Relaxed structures: AuCu2

One point defect at a time was put into AuCu2: Au vacancy; Cu-on-Au antisite. The perfect cell has 27 atoms. Its lattice was held, and the atoms relaxed.

AuCu2 (P-3m1), relaxed in PBE (VASP):
{"group": "P-3m1", "cell": {"a": 2.782, "c": 6.429}, "sites": [["Au", "1a", 0, 0, 0], ["Cu", "2d", "1/3", "2/3", 0.3486]]}

A neutral Au vacancy in AuCu2 (P-3m1), 27-atom cell, relaxed in PBE (VASP):
{"group": "R-3m", "cell": {"a": 8.346, "c": 19.286}, "sites": [["Au", "6c", 0, 0, 0.333], ["Au", "18f", 0, 0.3241, 0], ["Cu", "18h", 0.1088, 0.2176, 0.1155], ["Cu", "18h", 0.1089, 0.5545, 0.4491], ["Cu", "18h", 0.1111, 0.2222, 0.4489]]}

A neutral Cu-on-Au antisite in AuCu2 (P-3m1), 27-atom cell, relaxed in PBE (VASP):
{"group": "R-3m", "cell": {"a": 8.346, "c": 19.286}, "sites": [["Au", "6c", 0, 0, 0.3342], ["Au", "18f", 0, 0.3279, 0], ["Cu", "3a", 0, 0, 0], ["Cu", "18h", 0.1079, 0.2157, 0.1149], ["Cu", "18h", 0.1089, 0.5545, 0.1163], ["Cu", "18h", 0.1111, 0.5555, 0.4494]]}
